Relaxed structures: Sn7Si5

Hydrostatic pressure was applied to Sn7Si5. The atoms and the lattice relaxed at each pressure.

Sn7Si5 (P3m1), at 0.5 GPa, relaxed in PBEsol (VASP):
{"group": "P3m1", "cell": {"a": 4.234, "c": 21.416}, "sites": [["Si", "1a", 0, 0, 0.698], ["Si", "1a", 0, 0, 0.8086], ["Si", "1a", 0, 0, 0.9987], ["Si", "1c", "2/3", "1/3", 0.6697], ["Si", "1c", "2/3", "1/3", 0.9709], ["Sn", "1a", 0, 0, 0.1199], ["Sn", "1a", 0, 0, 0.3623], ["Sn", "1a", 0, 0, 0.4919], ["Sn", "1c", "2/3", "1/3", 0.1764], ["Sn", "1c", "2/3", "1/3", 0.306], ["Sn", "1c", "2/3", "1/3", 0.5487], ["Sn", "1c", "2/3", "1/3", 0.8489]]}

Sn7Si5 (P3m1), at 1 GPa, relaxed in PBEsol (VASP):
{"group": "P3m1", "cell": {"a": 4.22, "c": 21.366}, "sites": [["Si", "1a", 0, 0, 0.698], ["Si", "1a", 0, 0, 0.8086], ["Si", "1a", 0, 0, 0.9985], ["Si", "1c", "2/3", "1/3", 0.6699], ["Si", "1c", "2/3", "1/3", 0.9709], ["Sn", "1a", 0, 0, 0.1196], ["Sn", "1a", 0, 0, 0.3624], ["Sn", "1a", 0, 0, 0.4919], ["Sn", "1c", "2/3", "1/3", 0.1764], ["Sn", "1c", "2/3", "1/3", 0.3059], ["Sn", "1c", "2/3", "1/3", 0.5489], ["Sn", "1c", "2/3", "1/3", 0.8489]]}

Sn7Si5 (P3m1), at 1.5 GPa, relaxed in PBEsol (VASP):
{"group": "P3m1", "cell": {"a": 4.207, "c": 21.319}, "sites": [["Si", "1a", 0, 0, 0.698], ["Si", "1a", 0, 0, 0.8086], ["Si", "1a", 0, 0, 0.9983], ["Si", "1c", "2/3", "1/3", 0.6701], ["Si", "1c", "2/3", "1/3", 0.971], ["Sn", "1a", 0, 0, 0.1194], ["Sn", "1a", 0, 0, 0.3625], ["Sn", "1a", 0, 0, 0.4919], ["Sn", "1c", "2/3", "1/3", 0.1764], ["Sn", "1c", "2/3", "1/3", 0.3058], ["Sn", "1c", "2/3", "1/3", 0.5491], ["Sn", "1c", "2/3", "1/3", 0.849]]}
